Relaxed structures: TaWMo2N4

In TaWMo2N4, every N atom was replaced by C or P. Each began in the structure of TaWMo2N4, and the atoms and the lattice relaxed within its symmetry.

TaWMo2C4 (P3m1), held on the lattice of TaWMo2N4, relaxed in PBEsol (VASP):
{"group": "P3m1", "cell": {"a": 2.992, "c": 12.315}, "sites": [["C", "1a", 0, 0, 0.2373], ["C", "1a", 0, 0, 0.7404], ["C", "1c", "2/3", "1/3", 0.4839], ["C", "1c", "2/3", "1/3", 0.9876], ["Mo", "1c", "2/3", "1/3", 0.3247], ["Mo", "1c", "2/3", "1/3", 0.8268], ["Ta", "1a", 0, 0, 0.5726], ["W", "1a", 0, 0, 0.0767]]}
